Fe3RuSi4 (Im-3m)

Fe3RuSi4 was derived from FeSi (Pm-3m) by replacing 25% of the Fe by Ru in an ordered pattern.

The geometry is from r2SCAN (VASP, 450 eV cutoff) under symmetry constraints. Values from PBEsol (VASP) follow a separate relaxation.

Computing times, on virtual CPUs of a shared Intel Xeon server
Method | k-points | One run
r2SCAN (VASP) | 10×10×10 | 3.1 min on 1 CPU
PBEsol (VASP) | 10×10×10 | 1.8 min on 1 CPU
r2SCAN+rVV10 (VASP) | 10×10×10 | 3.4 min on 1 CPU
RPA@r2SCAN (VASP) | n/a | 43 min on 16 CPUs
One run is the wall time to compute the 8-atom cell from scratch, at fixed geometry with those k-points, plus any analysis of its bands, orbitals and charges, which differs between methods. The RPA's time for a cell covers about twenty starts of its program, on the primitive cell and several k-meshes, which count as one run.

The properties listed below are for a state with no moment on Fe. The thermal expansion is from quasi-harmonic theory to first order, for the perfect crystal. Against 74 measured crystals, r2SCAN's mean coefficient was typically 10% off, and one time in ten 30% or more. PBEsol's was no worse, at 9% and 21%. The phonons were computed in supercells, with k-meshes of their own and a smearing of 0.3 eV. The heat capacity is that of harmonic phonons and any free electrons at the static lattice, with the work of expansion. Against 65 measured crystals, the heat capacity in r2SCAN or PBEsol was typically 1.5% off, and one time in ten 5% or more.

Cubic, Im-3m (No. 229), with a = 5.576 Å
Si 8c (1/4, 1/4, 1/4)
Ru 2a (0, 0, 0)
Fe 6b (0, 0, 1/2)

Formation energy (eV/atom): r2SCAN gives −0.305, PBEsol gives −0.604
Volume per atom (Å³): r2SCAN gives 10.83, PBEsol gives 10.86
Mean linear thermal expansion coefficient at 300 K (10⁻⁶/K): r2SCAN gives 8.48, PBEsol gives 9.08
Heat capacity at constant pressure at 300 K (J/(K·mol of atoms)): r2SCAN gives 21.6, PBEsol gives 21.9

It has no band gap in r2SCAN, and the states at the Fermi level are mainly Fe d.

At 0 K, r2SCAN finds no imaginary vibration at the zone centre. Its r2SCAN energy of mixing from FeSi and RuSi in the Pm-3m structure is +62 meV/atom. The RPA's numerical error is about 5 meV per atom in a crystal with a clear gap and 15 in one without, or at times three times that, so it doesn't resolve smaller differences. Its formation energies count from magnetic elements whose own energies can be 0.1 to 0.2 eV per atom off. In RPA@r2SCAN (VASP), at the r2SCAN geometry, this crystal's formation energy from the elements is −0.318 eV/atom, and its energy of mixing from FeSi and RuSi in the Pm-3m structure is 36.8 meV/atom.